Relaxed structures from a DFT study of Pt on Ga's site in ZnInGaO4 (R3m)

They can include metastable forms and reference structures, such as a clean host or a free molecule. Learned potentials proposed many of the starting structures, and made any amorphous part.

A periodic cell (Ga24In25O100PtZn25, atomic moments summing to 0.9 μB), relaxed in r2SCAN:
175
Lattice="-8.2766 -4.7785 8.5883 0 9.557 8.5883 -8.2766 4.7785 -8.5883" pbc="T T T"
Ga -9.944 3.838 -6.054
Ga -6.636 3.833 -6.056
O -8.289 4.786 -6.076
Ga -8.294 6.694 -6.055
O -9.943 3.837 -4.101
O -6.641 3.837 -4.101
O -8.293 6.694 -4.101
In -13.252 1.908 -3.043
In -9.945 1.914 -3.039
In -6.634 1.925 -3.028
In -3.324 1.921 -3.025
In -11.591 4.785 -3.019
In -8.289 4.788 -3.015
In -4.982 4.786 -3.027
In -9.938 7.647 -3.019
In -6.629 7.657 -3.039
In -8.277 10.524 -3.042
O -11.605 2.864 -1.986
O -8.297 2.865 -1.973
O -4.983 2.878 -1.963
O -6.628 5.756 -1.97
O -8.282 8.62 -1.986
O -9.931 5.735 -1.941
Zn -3.327 0.016 0.001
Zn -0.017 0.011 -0.006
Zn -8.319 2.78 -0.01
Zn -11.628 2.856 -0.02
Zn -4.993 2.884 0.004
Zn -1.677 2.875 0.001
Zn -13.234 5.734 -0.007
Zn -6.557 5.823 -0.006
Zn -11.581 8.597 -0.007
Zn -8.286 8.645 -0.021
Zn -9.896 5.716 0.05
O -10.002 1.871 0.533
O -8.162 4.718 0.492
O -11.586 4.762 0.548
O -9.915 7.657 0.549
O -6.62 7.735 0.534
O -13.281 1.906 0.558
O -6.628 1.899 0.57
O -3.334 1.926 0.566
O -4.952 4.791 0.569
O -8.291 10.55 0.558
Ga -11.613 -0.972 2.531
Ga -8.285 -0.961 2.529
Ga -4.967 -0.96 2.532
O -13.256 0 2.515
O -9.963 -0.048 2.51
O -6.625 -0.017 2.514
O -3.322 0.01 2.514
Ga -10.044 1.837 2.53
Ga -13.279 1.91 2.53
Ga -6.635 1.892 2.532
Ga -3.323 1.919 2.534
O -8.395 2.658 2.496
O -14.921 2.873 2.516
O -11.631 2.859 2.51
O -4.982 2.878 2.519
O -1.669 2.873 2.514
Pt -8.068 4.663 2.514
Ga -14.896 4.783 2.527
Ga -11.581 4.77 2.522
Ga -4.952 4.802 2.532
Ga -1.65 4.783 2.532
O -13.237 5.73 2.51
O -9.954 5.747 2.451
O -3.295 5.748 2.515
O -6.493 5.946 2.484
Ga -13.235 7.642 2.526
Ga -9.92 7.645 2.522
Ga -3.309 7.657 2.53
Ga -6.611 7.785 2.531
O -11.58 8.6 2.509
O -8.291 8.646 2.511
O -4.938 8.656 2.511
Ga -11.59 10.51 2.528
Ga -8.294 10.548 2.529
Ga -4.963 10.548 2.532
O -9.949 11.487 2.516
O -6.628 11.482 2.515
O -11.614 -0.956 4.487
O -8.291 -0.953 4.48
O -4.968 -0.957 4.481
O -13.261 1.912 4.481
O -9.977 1.89 4.5
O -6.629 1.909 4.48
O -3.316 1.916 4.488
O -8.193 4.734 4.522
O -14.895 4.787 4.477
O -11.572 4.777 4.471
O -4.967 4.79 4.479
O -1.655 4.782 4.482
O -13.245 7.648 4.475
O -9.922 7.635 4.472
O -6.623 7.695 4.5
O -3.319 7.659 4.481
O -11.593 10.508 4.476
O -8.286 10.531 4.481
O -4.978 10.538 4.488
In -6.626 -0.007 5.548
In -13.238 5.738 5.542
In -9.923 5.73 5.531
In -3.306 5.743 5.549
In -11.587 8.597 5.542
In -8.288 -2.864 5.553
In -9.952 -0.009 5.562
In -8.279 2.834 5.577
In -11.598 2.868 5.558
In -4.974 2.873 5.552
In -6.593 5.755 5.582
In -14.903 8.606 5.551
In -8.281 8.613 5.557
In -4.967 8.625 5.563
In -1.662 8.612 5.553
O -9.943 -1.912 6.62
O -6.632 -1.914 6.61
O -8.282 0.939 6.621
O -11.604 0.956 6.628
O -4.977 0.957 6.612
O -13.237 3.837 6.605
O -9.922 3.832 6.606
O -6.612 3.818 6.628
O -3.316 3.834 6.613
O -14.897 6.697 6.607
O -11.582 6.688 6.6
O -8.279 6.681 6.606
O -4.953 6.706 6.623
O -1.657 6.702 6.611
O -9.94 9.548 6.604
O -13.247 9.554 6.606
O -6.628 9.574 6.628
O -3.314 9.569 6.62
Zn -6.649 -1.906 8.58
Zn -11.573 0.969 8.592
Zn -8.27 0.959 8.589
Zn -9.928 3.831 8.578
Zn -6.614 3.82 8.589
Zn -13.227 3.869 8.573
Zn -14.908 6.709 8.575
Zn -11.587 6.691 8.568
Zn -8.281 6.686 8.578
Zn -4.964 6.687 8.591
Zn -1.672 6.713 8.581
Zn -9.962 9.524 8.573
Zn -6.626 9.544 8.592
Zn -13.263 9.557 8.575
O -6.617 0.003 9.148
O -11.589 2.885 9.146
O -8.278 2.872 9.146
O -4.959 2.866 9.15
O -9.937 5.739 9.147
O -6.624 5.736 9.146
O -3.31 5.732 9.148
O -13.25 5.773 9.146
O -14.919 8.615 9.149
O -11.621 8.592 9.146
O -8.291 8.597 9.146
O -8.3 -2.86 9.15
O -9.925 0.006 9.152
O -4.968 8.596 9.152
O -1.673 8.619 9.151
O -8.273 0.96 11.101
Ga -8.275 2.87 11.115
O -9.928 3.826 11.098
O -6.616 3.821 11.095
Ga -9.931 5.735 11.117
Ga -6.622 5.732 11.115
O -11.582 6.689 11.102
O -8.277 6.687 11.097
O -4.968 6.686 11.099
O -8.282 2.876 13.065
O -9.942 5.742 13.069
O -6.631 5.736 13.065
O -8.283 4.784 15.201

A periodic cell (Ga24In25O100PtZn25, charge +2, atomic moments summing to 0.9 μB), relaxed in r2SCAN:
175
Lattice="-8.2766 -4.7785 8.5883 0 9.557 8.5883 -8.2766 4.7785 -8.5883" pbc="T T T"
Ga -9.932 3.836 -6.064
Ga -6.62 3.837 -6.063
O -8.276 4.783 -6.083
Ga -8.276 6.693 -6.065
O -9.931 3.833 -4.112
O -6.624 3.832 -4.112
O -8.277 6.697 -4.115
In -6.619 1.912 -3.051
In -8.276 4.785 -3.054
In -9.935 7.656 -3.054
In -8.281 10.522 -3.05
In -13.237 1.903 -3.026
In -9.939 1.914 -3.049
In -3.321 1.9 -3.03
In -11.585 4.777 -3.038
In -4.975 4.778 -3.033
In -6.623 7.653 -3.046
O -11.575 2.873 -1.961
O -8.278 2.862 -1.99
O -4.981 2.869 -1.964
O -9.924 5.744 -1.975
O -6.636 5.741 -1.969
O -8.28 8.613 -1.991
Zn -8.276 2.702 -0.068
Zn -13.244 0.009 -0.014
Zn -11.576 2.872 -0.002
Zn -4.973 2.868 -0.007
Zn -13.231 5.73 -0.003
Zn -3.331 5.728 -0.005
Zn -9.939 5.781 -0.035
Zn -6.649 5.762 -0.017
Zn -8.28 8.658 -0.032
O -8.303 4.645 0.505
O -9.922 7.678 0.535
O -6.642 7.672 0.542
O -8.278 10.558 0.543
O -13.233 1.92 0.557
O -9.945 1.864 0.578
O -6.604 1.865 0.57
O -3.318 1.917 0.555
O -11.541 4.798 0.584
O -5.02 4.792 0.581
O -6.755 5.819 2.439
Ga -11.616 -0.995 2.531
Ga -8.277 -0.994 2.53
Ga -4.938 -0.996 2.53
O -9.952 -0.072 2.508
O -6.6 -0.074 2.505
O -13.242 0.004 2.502
O -3.312 0.001 2.503
Ga -10.012 1.805 2.544
Ga -6.529 1.799 2.549
Ga -13.255 1.912 2.526
Ga -3.295 1.909 2.525
O -8.255 2.635 2.502
O -14.899 2.867 2.504
O -11.585 2.866 2.501
O -4.964 2.86 2.498
O -1.654 2.867 2.506
Pt -8.31 4.573 2.506
Ga -14.894 4.776 2.525
Ga -11.571 4.783 2.528
Ga -4.99 4.774 2.525
Ga -1.664 4.778 2.523
O -13.225 5.73 2.504
O -3.335 5.726 2.504
O -9.83 5.858 2.473
Ga -13.237 7.644 2.526
Ga -3.322 7.641 2.526
Ga -9.908 7.745 2.533
Ga -6.659 7.727 2.529
O -11.583 8.612 2.497
O -4.98 8.602 2.498
O -8.28 8.68 2.49
Ga -11.585 10.517 2.526
Ga -4.972 10.511 2.526
Ga -8.277 10.578 2.525
O -9.942 11.487 2.503
O -6.613 11.487 2.504
O -11.537 4.792 4.446
O -5.031 4.79 4.442
O -11.609 -0.973 4.482
O -8.278 -0.967 4.478
O -4.949 -0.972 4.482
O -13.24 1.914 4.476
O -9.938 1.886 4.474
O -6.611 1.882 4.482
O -3.318 1.913 4.475
O -8.291 4.67 4.502
O -14.892 4.785 4.47
O -1.669 4.787 4.468
O -13.234 7.649 4.471
O -6.644 7.636 4.473
O -3.326 7.647 4.471
O -9.923 7.652 4.482
O -11.582 10.512 4.478
O -8.279 10.526 4.476
O -4.977 10.506 4.476
In -8.278 -2.882 5.549
In -11.587 2.86 5.548
In -13.241 5.74 5.534
In -3.321 5.738 5.531
In -14.901 8.603 5.545
In -4.973 8.599 5.549
In -1.658 8.601 5.545
In -9.944 -0.032 5.557
In -6.613 -0.033 5.562
In -8.28 2.799 5.623
In -4.97 2.859 5.552
In -9.947 5.736 5.582
In -6.622 5.733 5.576
In -11.589 8.604 5.555
In -8.282 8.611 5.561
O -9.938 -1.929 6.612
O -6.62 -1.929 6.615
O -11.594 0.948 6.616
O -8.28 0.913 6.629
O -4.961 0.947 6.62
O -13.23 3.832 6.592
O -9.935 3.811 6.616
O -6.629 3.813 6.614
O -3.33 3.833 6.59
O -14.896 6.692 6.599
O -11.594 6.685 6.612
O -8.283 6.661 6.604
O -4.97 6.683 6.606
O -1.667 6.691 6.598
O -3.319 9.549 6.608
O -13.241 9.553 6.611
O -9.932 9.558 6.619
O -6.629 9.552 6.613
Zn -8.276 -4.769 8.569
Zn -9.933 -1.913 8.577
Zn -6.62 -1.913 8.58
Zn -8.28 0.931 8.601
Zn -13.245 3.826 8.562
Zn -9.943 3.803 8.592
Zn -6.617 3.807 8.591
Zn -3.319 3.835 8.559
Zn -14.893 6.715 8.562
Zn -11.601 6.671 8.581
Zn -8.278 6.664 8.585
Zn -4.96 6.675 8.573
Zn -1.662 6.715 8.561
Zn -9.95 9.505 8.579
Zn -6.607 9.504 8.576
Zn -3.309 9.564 8.57
O -8.278 -2.864 9.141
O -9.954 -0.002 9.145
O -6.606 -0.001 9.145
O -11.607 2.861 9.142
O -8.279 2.855 9.133
O -4.952 2.864 9.141
O -13.262 5.73 9.137
O -9.941 5.721 9.134
O -6.616 5.723 9.134
O -3.298 5.736 9.135
O -14.899 8.617 9.138
O -11.611 8.578 9.142
O -8.278 8.58 9.14
O -4.945 8.58 9.139
O -1.654 8.617 9.138
O -8.278 0.946 11.086
Ga -8.278 2.858 11.112
O -9.938 3.808 11.081
O -6.619 3.809 11.082
Ga -9.936 5.717 11.116
Ga -6.619 5.718 11.117
O -11.593 6.665 11.085
O -8.278 6.662 11.082
O -4.963 6.666 11.086
O -8.279 2.869 13.057
O -9.941 5.73 13.062
O -6.616 5.731 13.062
O -8.279 4.772 15.195

A periodic cell (Ga8In9O36PtZn9, charge +3), relaxed in HSE06:
63
Lattice="-4.966 -8.6013 0 4.966 -8.6013 0 -1.6553 -4.7785 8.5883" pbc="T T T"
Zn 1.652 -8.618 0.004
Zn 4.96 -8.609 0.001
Zn -1.678 -8.507 0.014
Zn 0.049 -5.72 0.016
O -0.034 -15.3 0.547
O 1.712 -6.712 0.507
O -1.658 -12.391 0.577
O 1.569 -12.344 0.572
O -3.311 -9.514 0.574
O -0.022 -9.547 0.597
O -1.665 -6.572 0.586
O -0.008 -3.771 0.627
O 3.312 -9.71 0.705
O 1.525 -14.275 2.407
O 0.017 -17.128 2.527
Ga -0.086 -15.259 2.531
O -1.668 -14.288 2.515
Pt 1.565 -12.363 2.515
O -3.285 -11.407 2.515
O -0.061 -11.421 2.524
Ga -3.28 -9.476 2.529
Ga -0.05 -9.401 2.536
Ga 3.328 -9.364 2.535
O 1.652 -8.558 2.508
O -1.666 -8.455 2.501
Ga 1.732 -6.7 2.523
Ga -1.583 -6.492 2.537
O 0.183 -5.782 2.482
Ga -1.718 -12.412 2.553
O -1.666 -4.255 2.567
Ga 0.191 -3.913 2.569
O 3.305 -9.722 4.347
O -0.023 -9.556 4.45
O -3.28 -15.296 4.506
O -0.004 -15.265 4.471
O -4.961 -12.378 4.481
O -1.639 -12.386 4.491
O 1.548 -12.372 4.46
O -3.302 -9.527 4.467
O -1.676 -6.583 4.456
In 0.001 -17.198 5.485
In -1.663 -8.551 5.506
In 1.633 -8.597 5.511
In -1.662 -14.316 5.553
In 1.629 -14.34 5.581
In 3.32 -11.473 5.624
In -3.303 -11.423 5.574
In 0.013 -5.714 5.563
In -0.055 -11.425 5.657
O -1.652 -16.288 6.541
O 0.002 -13.377 6.622
O -3.315 -13.338 6.616
O -4.985 -10.465 6.596
O 1.661 -10.484 6.565
O -1.675 -10.444 6.627
O -3.328 -7.643 6.59
O -0.02 -7.626 6.59
O -1.698 -4.766 6.609
Zn -3.308 -19.08 8.549
Zn -0.042 -19.14 8.55
Zn -1.783 -16.156 8.466
Zn -3.273 -7.698 8.503
Zn -4.972 -16.182 8.562

A periodic cell (Ga8In9O36PtZn9, charge +2, net moment 1 μB), relaxed in HSE06:
63
Lattice="-4.966 -8.6013 0 4.966 -8.6013 0 -1.6553 -4.7785 8.5883" pbc="T T T"
Zn -1.656 -14.326 0
Zn 1.643 -2.863 0.001
O 1.641 -12.5 0.541
O -0.005 -15.304 0.599
O -1.63 -12.401 0.615
O -3.314 -9.558 0.574
O -0.003 -9.556 0.581
O 3.284 -9.563 0.585
O -1.667 -6.706 0.602
O 1.646 -6.664 0.555
O -0.041 -3.801 0.622
O -0.017 -17.237 2.522
Ga -0.081 -15.362 2.541
O 1.656 -14.42 2.55
O -1.668 -14.34 2.521
Ga -1.7 -12.451 2.538
Pt 1.647 -12.531 2.529
O -3.316 -11.478 2.524
O 0.122 -11.424 2.49
O 3.171 -11.435 2.492
Ga -3.316 -9.569 2.531
Ga 0.022 -9.48 2.544
Ga 3.269 -9.479 2.539
O -1.651 -8.633 2.532
O 1.645 -8.546 2.518
Ga -1.587 -6.762 2.55
Ga 1.648 -6.663 2.531
O 0 -5.745 2.518
Ga 0.034 -3.859 2.542
O -5.018 -12.408 4.443
O -1.617 -12.396 4.445
O -1.68 -18.179 4.466
O -3.32 -15.277 4.491
O -0.003 -15.3 4.465
O 1.64 -12.478 4.505
O -3.317 -9.561 4.474
O 0.005 -9.577 4.48
O -1.662 -6.699 4.482
In -0.013 -17.218 5.525
In -1.661 -14.331 5.534
In -3.317 -11.465 5.518
In -1.661 -8.614 5.548
In 1.645 -14.379 5.598
In -0.02 -11.456 5.615
In 3.305 -11.467 5.583
In 1.644 -8.594 5.553
In -0.01 -5.737 5.561
O -1.652 -16.251 6.588
O -3.318 -13.356 6.579
O -0.012 -13.385 6.6
O -4.973 -10.522 6.585
O -1.683 -10.509 6.615
O 1.655 -10.515 6.612
O -3.333 -7.67 6.607
O -0.015 -7.657 6.618
O -1.671 -4.78 6.608
Zn -1.682 -16.213 8.533
Zn -4.969 -10.618 8.522
Zn 1.656 -16.227 8.553
Zn -3.319 -13.392 8.56
Zn -0.017 -13.354 8.574
Zn -1.68 -10.506 8.585
Zn -1.664 -4.801 8.585

A periodic cell (Ga8In9O36PtZn9, charge +1, net moment 2 μB), relaxed in HSE06:
63
Lattice="-4.966 -8.6013 0 4.966 -8.6013 0 -1.6553 -4.7785 8.5883" pbc="T T T"
O 1.654 -12.435 0.54
O -0.021 -15.3 0.572
O -1.676 -12.435 0.571
O -3.317 -9.565 0.571
O -0.011 -9.552 0.572
O 3.298 -9.555 0.572
O -1.656 -6.704 0.581
O 1.64 -6.693 0.565
O -0.001 -3.833 0.582
O -0.005 -17.211 2.521
Ga -0.053 -15.325 2.539
O 1.641 -14.41 2.481
O -1.673 -14.349 2.521
Ga -1.704 -12.454 2.535
Pt 1.658 -12.437 2.537
O -3.315 -11.473 2.536
O -0.059 -11.447 2.466
O 3.358 -11.435 2.49
Ga -3.318 -9.565 2.534
Ga -0.008 -9.517 2.535
Ga 3.304 -9.512 2.54
O -1.664 -8.612 2.537
O 1.648 -8.596 2.52
Ga -1.622 -6.725 2.539
Ga 1.645 -6.695 2.532
O 0.001 -5.746 2.532
Ga 0.037 -3.851 2.541
O -1.666 -18.172 4.482
O -3.318 -15.299 4.486
O -0.002 -15.291 4.48
O -4.987 -12.426 4.481
O -1.646 -12.428 4.476
O 1.652 -12.434 4.514
O -3.324 -9.562 4.482
O -0.002 -9.581 4.475
O -1.676 -6.687 4.479
In -0.008 -17.209 5.545
In -1.665 -14.34 5.545
In -3.318 -11.471 5.537
In -1.666 -8.611 5.535
In 1.645 -8.608 5.546
In -0.01 -5.74 5.544
In 1.646 -14.365 5.593
In -0.031 -11.461 5.594
In 3.322 -11.462 5.592
O -1.662 -16.253 6.603
O -3.321 -13.377 6.595
O -0.006 -13.382 6.605
O -4.967 -10.511 6.614
O -1.68 -10.509 6.608
O 1.646 -10.523 6.605
O -3.321 -7.662 6.613
O -0.018 -7.654 6.595
O -1.668 -4.781 6.609
Zn -1.706 -16.23 8.568
Zn -3.324 -13.388 8.567
Zn -0.013 -13.379 8.583
Zn -4.973 -10.569 8.574
Zn -1.669 -10.517 8.579
Zn 1.637 -10.52 8.582
Zn -3.276 -7.63 8.572
Zn -0.012 -7.649 8.568
Zn -1.661 -4.788 8.586

A periodic cell (Ga8In9O36PtZn9, net moment 1 μB), relaxed in HSE06:
63
Lattice="-4.966 -8.6013 0 4.966 -8.6013 0 -1.6553 -4.7785 8.5883" pbc="T T T"
Zn 0.035 -11.492 0.051
O -0.063 -15.299 0.527
O 1.768 -12.491 0.509
O -1.654 -12.44 0.548
O 0.013 -9.555 0.548
O 3.283 -9.498 0.527
O -3.32 -9.556 0.561
O -1.66 -6.708 0.565
O 1.609 -6.668 0.556
O 0.015 -3.815 0.563
O -0.002 -17.203 2.509
Ga -0.098 -15.332 2.533
O 1.549 -14.534 2.5
O -1.7 -14.341 2.511
Pt 1.859 -12.541 2.515
Ga -1.641 -12.434 2.519
O -3.286 -11.467 2.518
O -0.014 -11.463 2.458
O 3.432 -11.279 2.488
Ga -3.311 -9.559 2.528
Ga 0.014 -9.569 2.519
Ga 3.296 -9.454 2.533
O -1.647 -8.627 2.513
O 1.636 -8.563 2.517
Ga -1.67 -6.726 2.526
Ga 1.607 -6.665 2.529
O -0.037 -5.715 2.524
Ga 0.024 -3.796 2.525
O -1.671 -18.118 4.508
O -3.325 -15.284 4.491
O -0.049 -15.302 4.509
O 1.745 -12.475 4.503
O -4.963 -12.416 4.471
O -1.64 -12.432 4.472
O -3.324 -9.551 4.478
O 0.011 -9.571 4.471
O -1.662 -6.702 4.472
In -3.303 -11.469 5.526
In 0.003 -11.473 5.514
In -1.653 -8.611 5.528
In -0.007 -5.731 5.534
In -0.011 -17.198 5.571
In 1.651 -14.366 5.558
In -1.667 -14.34 5.571
In 3.334 -11.453 5.564
In 1.653 -8.593 5.567
O -3.317 -13.37 6.6
O 0.007 -13.361 6.579
O -4.958 -10.519 6.601
O -1.661 -10.512 6.586
O 1.64 -10.53 6.581
O -3.302 -7.65 6.601
O -0.012 -7.647 6.597
O -1.644 -4.787 6.593
O -1.66 -16.247 6.652
Zn -4.949 -16.245 8.573
Zn -3.308 -13.399 8.577
Zn 3.305 -13.378 8.561
Zn -0.02 -13.343 8.553
Zn -4.996 -10.597 8.57
Zn -1.693 -10.494 8.56
Zn 1.611 -10.518 8.556
Zn -3.252 -7.579 8.572

A periodic cell (Ga8In9O36PtZn9, charge -1), relaxed in HSE06:
63
Lattice="-4.966 -8.6013 0 4.966 -8.6013 0 -1.6553 -4.7785 8.5883" pbc="T T T"
Zn -3.304 -11.466 0.005
Zn -1.657 -8.612 0.005
Zn 0.067 -11.509 0.163
O -0.082 -15.299 0.508
O -1.674 -12.461 0.521
O 1.821 -12.523 0.494
O 0.02 -9.527 0.521
O 3.274 -9.489 0.509
O -1.638 -6.698 0.546
O 1.618 -6.671 0.543
O 0.013 -3.837 0.547
O -3.327 -9.551 0.566
O -0.025 -17.19 2.505
Ga -0.122 -15.319 2.54
O 1.525 -14.589 2.475
O -1.71 -14.329 2.515
Pt 2.075 -12.669 2.501
Ga -1.686 -12.403 2.51
O -3.341 -11.464 2.506
O -0.182 -11.365 2.466
O 3.463 -11.233 2.481
Ga -3.326 -9.55 2.533
Ga -0.035 -9.544 2.51
Ga 3.273 -9.441 2.54
O -1.676 -8.579 2.505
O 1.621 -8.559 2.515
Ga -1.674 -6.658 2.521
Ga 1.625 -6.674 2.532
O 0.014 -5.743 2.543
Ga -0.037 -3.824 2.522
O -1.67 -18.103 4.527
O -3.301 -15.299 4.519
O -0.056 -15.309 4.527
O -1.674 -12.458 4.48
O 1.804 -12.512 4.491
O -4.957 -12.427 4.481
O -3.331 -9.547 4.48
O 0.018 -9.527 4.48
O -1.651 -6.699 4.48
In 0.019 -11.481 5.399
In -3.301 -11.473 5.528
In -1.648 -8.61 5.528
In 0.001 -5.737 5.534
In -0.013 -17.197 5.601
In 1.663 -14.366 5.558
In -1.663 -14.347 5.607
In 3.339 -11.462 5.557
In 1.66 -8.591 5.607
O -3.323 -13.371 6.614
O 0.019 -13.34 6.553
O 1.629 -10.551 6.552
O -4.956 -10.531 6.602
O -1.643 -10.521 6.557
O -3.291 -7.647 6.602
O -0.014 -7.641 6.614
O -1.627 -4.796 6.606
O -1.647 -16.253 6.709
Zn -0.02 -13.332 8.528
Zn -1.678 -10.502 8.531
Zn 1.601 -10.524 8.527
Zn 3.298 -13.376 8.567
Zn -4.997 -10.608 8.585
Zn -3.246 -7.577 8.585

A periodic cell (Ga8In9O36PtZn9, charge +3), relaxed in DD-RSH-CAM:
63
Lattice="-4.966 -8.6013 0 4.966 -8.6013 0 -1.6553 -4.7785 8.5883" pbc="T T T"
Zn 0.002 -17.195 0.008
Zn 1.642 -8.612 0.004
Zn -1.676 -8.52 0.02
Zn 0.037 -5.725 0.013
O 1.703 -6.709 0.518
O -0.025 -15.283 0.563
O -1.661 -12.394 0.583
O 1.58 -12.344 0.598
O -0.022 -9.554 0.61
O -3.315 -9.518 0.587
O -1.672 -6.581 0.611
O -0.023 -3.775 0.649
O 3.312 -9.695 0.722
O 1.529 -14.249 2.439
O 0.024 -17.109 2.523
Ga -0.087 -15.246 2.533
O -1.674 -14.294 2.516
Ga -1.709 -12.419 2.547
Pt 1.596 -12.359 2.525
O -0.04 -11.466 2.524
O -3.277 -11.415 2.521
Ga -3.284 -9.483 2.532
Ga -0.044 -9.422 2.536
Ga 3.332 -9.315 2.54
O 1.645 -8.551 2.509
O -1.662 -8.479 2.509
Ga 1.722 -6.697 2.524
Ga -1.572 -6.532 2.539
O 0.171 -5.79 2.491
O -1.664 -4.229 2.559
Ga 0.217 -3.932 2.568
O 3.306 -9.711 4.34
O 1.559 -12.373 4.448
O -0.02 -9.56 4.443
O -1.681 -6.583 4.447
O -3.286 -15.296 4.506
O -0.004 -15.261 4.468
O -4.981 -12.383 4.464
O -1.644 -12.391 4.485
O -3.309 -9.527 4.464
In 0.003 -17.192 5.487
In -1.667 -14.316 5.543
In -1.664 -8.559 5.497
In 1.626 -8.592 5.512
In 1.627 -14.339 5.576
In 3.32 -11.459 5.626
In -3.305 -11.426 5.558
In -0.06 -11.427 5.641
In 0.009 -5.717 5.559
O -1.654 -16.287 6.532
O 0.001 -13.376 6.608
O -3.324 -13.335 6.603
O -4.98 -10.466 6.583
O -1.679 -10.45 6.613
O 1.654 -10.484 6.552
O -3.321 -7.639 6.576
O -0.032 -7.626 6.582
O -1.699 -4.758 6.597
Zn -0.036 -19.136 8.549
Zn -1.773 -16.17 8.473
Zn 1.651 -10.483 8.55
Zn -3.268 -7.671 8.497
Zn -4.971 -16.189 8.57

A periodic cell (Ga8In9O36PtZn9, charge +2, net moment 1 μB), relaxed in DD-RSH-CAM:
63
Lattice="-4.966 -8.6013 0 4.966 -8.6013 0 -1.6553 -4.7785 8.5883" pbc="T T T"
Zn -0.024 -5.727 0.001
Zn 3.305 -5.728 0.004
Zn 1.646 -2.863 0.004
Zn -0.01 -0.021 0.002
O -0.008 -15.304 0.608
O 1.647 -12.491 0.568
O -1.629 -12.402 0.626
O -3.314 -9.558 0.584
O -0.001 -9.566 0.596
O 3.285 -9.565 0.596
O -1.668 -6.706 0.614
O 1.642 -6.667 0.566
O -0.041 -3.799 0.633
O -0.018 -17.235 2.521
Ga -0.088 -15.364 2.543
O 1.641 -14.4 2.533
O -1.674 -14.349 2.52
Ga -1.716 -12.467 2.542
Pt 1.655 -12.517 2.543
O -3.314 -11.472 2.526
O 0.126 -11.443 2.5
O 3.178 -11.432 2.5
Ga -3.315 -9.565 2.534
Ga 0.023 -9.478 2.543
Ga 3.27 -9.471 2.542
O -1.648 -8.633 2.53
O 1.645 -8.549 2.517
Ga -1.587 -6.762 2.549
Ga 1.645 -6.667 2.535
O 0 -5.751 2.521
Ga 0.054 -3.869 2.546
O -5.018 -12.405 4.443
O -1.616 -12.398 4.443
O -1.677 -18.181 4.465
O -3.323 -15.282 4.49
O -0.004 -15.297 4.461
O 1.649 -12.469 4.501
O -3.318 -9.559 4.471
O 0.004 -9.582 4.47
O -1.668 -6.696 4.47
In -0.01 -17.216 5.519
In -1.663 -14.334 5.528
In -3.317 -11.46 5.516
In -1.663 -8.612 5.536
In 1.643 -8.597 5.542
In 1.644 -14.378 5.59
In -0.026 -11.453 5.611
In 3.313 -11.463 5.589
In -0.011 -5.739 5.55
O -1.654 -16.253 6.578
O -3.319 -13.356 6.568
O -0.012 -13.383 6.588
O -4.97 -10.518 6.582
O -1.684 -10.505 6.604
O 1.652 -10.517 6.6
O -3.33 -7.667 6.595
O -0.017 -7.658 6.604
O -1.67 -4.782 6.596
Zn -1.679 -16.221 8.534
Zn -4.972 -10.608 8.534
Zn 1.661 -16.226 8.552
Zn -3.317 -13.393 8.566
Zn -0.015 -13.357 8.579

A periodic cell (Ga8In9O36PtZn9, charge +1, net moment 2 μB), relaxed in DD-RSH-CAM:
63
Lattice="-4.966 -8.6013 0 4.966 -8.6013 0 -1.6553 -4.7785 8.5883" pbc="T T T"
Zn 4.96 -8.61 0.002
O -0.018 -15.299 0.582
O -1.675 -12.435 0.582
O 1.652 -12.433 0.556
O -3.317 -9.565 0.581
O -0.011 -9.552 0.582
O 3.298 -9.557 0.582
O -1.657 -6.703 0.592
O 1.641 -6.693 0.576
O -0.002 -3.833 0.593
O -0.006 -17.211 2.52
Ga -0.052 -15.325 2.541
O 1.642 -14.404 2.484
O -1.673 -14.349 2.521
Ga -1.705 -12.455 2.538
Pt 1.656 -12.435 2.541
O -3.316 -11.474 2.534
O -0.057 -11.447 2.47
O 3.354 -11.439 2.492
Ga -3.318 -9.565 2.537
Ga -0.008 -9.515 2.537
Ga 3.304 -9.512 2.542
O -1.663 -8.611 2.536
O 1.649 -8.596 2.519
Ga -1.62 -6.725 2.542
Ga 1.646 -6.696 2.536
O 0.003 -5.747 2.532
Ga 0.037 -3.852 2.543
O -1.666 -18.172 4.48
O -3.318 -15.299 4.485
O -0.002 -15.292 4.478
O -4.986 -12.426 4.479
O -1.648 -12.428 4.474
O 1.65 -12.434 4.512
O -3.323 -9.562 4.481
O -0.003 -9.58 4.473
O -1.675 -6.689 4.478
In -0.008 -17.209 5.539
In -1.664 -14.34 5.538
In -3.318 -11.47 5.532
In -1.667 -8.611 5.53
In 1.644 -8.608 5.539
In -0.01 -5.74 5.539
In 1.646 -14.366 5.587
In -0.033 -11.46 5.588
In 3.323 -11.462 5.586
O -1.662 -16.254 6.592
O -3.321 -13.377 6.584
O -0.005 -13.381 6.594
O -4.969 -10.511 6.604
O -1.679 -10.509 6.599
O 1.645 -10.524 6.594
O -3.322 -7.661 6.603
O -0.018 -7.654 6.584
O -1.67 -4.781 6.598
Zn -1.707 -16.229 8.571
Zn -3.323 -13.387 8.571
Zn -0.012 -13.379 8.587
Zn -4.973 -10.567 8.578
Zn -1.667 -10.518 8.584
Zn 1.638 -10.521 8.586
Zn -3.278 -7.631 8.576
Zn -0.012 -7.65 8.572
